Relaxed structures: NbWSe4

In a sheet of NbWSe4, every Nb atom was replaced by V, Sn or Ta. Each began in the structure of NbWSe4, and the atoms and the in-plane lattice relaxed within its symmetry.

A sheet of NbWSe4, relaxed in r2SCAN (VASP):
6
Lattice="5.8945 0 0 0 3.4082 0 0 0 16.4349" pbc="T T F"
Se 0.968 1.704 6.527
Se 3.96 0 6.601
Nb 1.908 0 8.218
W 4.979 1.704 8.218
Se 3.96 0 9.835
Se 0.968 1.704 9.909

A sheet of NbWSe4, relaxed in WC (GPAW):
6
Lattice="5.8181 0 0 0 3.3593 0 0 0 16.4349" pbc="T T F"
Se 0.957 1.68 6.518
Se 3.907 0 6.583
Nb 1.895 0 8.218
W 4.904 1.68 8.218
Se 3.907 0 9.853
Se 0.957 1.68 9.918

A sheet of VWSe4, spin-polarized, relaxed in r2SCAN (VASP):
6
Lattice="5.807 0 0 0 3.3157 0 0 0 16.3657" pbc="T T F"
Se 3.858 0 6.566
Se 1.003 1.658 6.556
V 1.891 0 8.183
W 4.883 1.658 8.183
Se 3.858 0 9.8
Se 1.003 1.658 9.81

A sheet of VWSe4, spin-polarized, relaxed in WC (GPAW):
6
Lattice="5.7098 0 0 0 3.2754 0 0 0 16.3657" pbc="T T F"
Se 3.782 0 6.551
Se 0.994 1.638 6.553
V 1.878 0 8.183
W 4.79 1.638 8.183
Se 3.782 0 9.814
Se 0.994 1.638 9.812

A sheet of SnWSe4, relaxed in r2SCAN (VASP):
6
Lattice="6.6551 0 0 0 3.4654 0 0 0 16.439" pbc="T T F"
Se 4.645 0 6.601
Se 0.853 1.733 6.559
Sn 2.291 0 8.219
W 5.617 1.733 8.219
Se 4.645 0 9.838
Se 0.853 1.733 9.88

A sheet of SnWSe4, relaxed in PBEsol (VASP):
6
Lattice="6.645 0 0 0 3.3855 0 0 0 16.439" pbc="T T F"
Se 4.635 0 6.591
Se 0.832 1.693 6.555
Sn 2.334 0 8.219
W 5.608 1.693 8.219
Se 4.635 0 9.848
Se 0.832 1.693 9.884

A sheet of SnWSe4, relaxed in WC (GPAW):
6
Lattice="6.6485 0 0 0 3.3911 0 0 0 16.439" pbc="T T F"
Se 4.637 0 6.591
Se 0.834 1.696 6.554
Sn 2.332 0 8.219
W 5.612 1.696 8.219
Se 4.637 0 9.848
Se 0.834 1.696 9.885

A sheet of TaWSe4, relaxed in r2SCAN (VASP):
6
Lattice="5.8946 0 0 0 3.4043 0 0 0 16.4323" pbc="T T F"
Se 0.975 1.702 6.534
Se 3.955 0 6.594
Ta 1.919 0 8.216
W 4.965 1.702 8.216
Se 3.955 0 9.839
Se 0.975 1.702 9.899

A sheet of TaWSe4, relaxed in WC (GPAW):
6
Lattice="5.8281 0 0 0 3.3611 0 0 0 16.4323" pbc="T T F"
Se 0.961 1.681 6.525
Se 3.913 0 6.575
Ta 1.911 0 8.216
W 4.897 1.681 8.216
Se 3.913 0 9.857
Se 0.961 1.681 9.907

A sheet of VWSe4, held on the lattice of NbWSe4, relaxed in r2SCAN (VASP):
6
Lattice="5.8945 0 0 0 3.4081 0 0 0 16.4349" pbc="T T F"
Se 3.91 0 6.632
Se 1.022 1.704 6.63
V 1.927 0 8.218
W 4.953 1.704 8.218
Se 3.91 0 9.804
Se 1.022 1.704 9.806

A sheet of VWSe4, held on the lattice of NbWSe4, relaxed in PBEsol (VASP):
6
Lattice="5.8063 0 0 0 3.356 0 0 0 16.4349" pbc="T T F"
Se 3.845 0 6.612
Se 1.011 1.678 6.629
V 1.92 0 8.218
W 4.861 1.678 8.218
Se 3.845 0 9.824
Se 1.011 1.678 9.807

A sheet of VWSe4, held on the lattice of NbWSe4, relaxed in WC (GPAW):
6
Lattice="5.8185 0 0 0 3.3594 0 0 0 16.4349" pbc="T T F"
Se 3.856 0 6.612
Se 1.011 1.68 6.624
V 1.922 0 8.218
W 4.873 1.68 8.218
Se 3.856 0 9.824
Se 1.011 1.68 9.812
